Orthorhombic ScInN2 from first principles

This crystal was modelled from ScInN2 (Amm2; itself made from ScN by substitution) by rearranging the Sc and In atoms into a pattern of space group Cmmm.

The geometry is from PBE (Quantum ESPRESSO, 50 Ry cutoff) under symmetry constraints. Single-point runs followed with SCAN (VASP) and PBEsol (VASP). Values from the machine-learned potential PET-OMat-S follow a separate relaxation.

Computing times, on virtual CPUs of a shared server
Method | k-points | One run
PBE (Quantum ESPRESSO) | 6×6×6 | 2.3 min on 8 CPUs
PBEsol (VASP) | 6×6×6 | not given
SCAN (VASP) | 6×6×6 | not given
PET-OMat-S | n/a | under 1 s on 1 CPU
One run is the wall time to compute the 12-atom cell from scratch, at fixed geometry with those k-points, plus any analysis of its bands, orbitals and charges, which differs between methods.

Band gap (eV): PBE gives 1.02, SCAN gives 1.36, PBEsol gives 0.98
Formation energy (eV/atom): PBE gives −0.751, PET-OMat-S gives −0.804
Volume per atom (Å³): PBE gives 12.27, PET-OMat-S gives 12.31
Bulk modulus (GPa): PET-OMat-S gives 178
Harmonic-mean electron mass (m_e): PBEsol gives 0.168

In PBE the gap is indirect; the valence edge is mainly N p; the conduction edge is mainly In s and N s.

At 0 K, PET-OMat-S finds no imaginary vibration in a supercell of 24 atoms. In PBE another ordering, of space group Amm2, lies 7 meV/atom lower.

{"space_group": "Cmmm (No. 65)", "abc_angstrom": [4.637, 13.762, 4.613], "angles": [90, 90, 90], "sites": [["N", "4j", 0, 0.1616, 0.5], ["N", "4i", 0, 0.3282, 0], ["N", "2c", 0, 0.5, 0.5], ["N", "2a", 0, 0, 0], ["Sc", "4i", 0, 0.1662, 0], ["In", "4j", 0, 0.3322, 0.5], ["Sc", "2d", 0, 0, 0.5], ["In", "2b", 0, 0.5, 0]]}

Sc has 6 N at 2.22 to 2.32 Å; In has 6 N at 2.31 to 2.36 Å.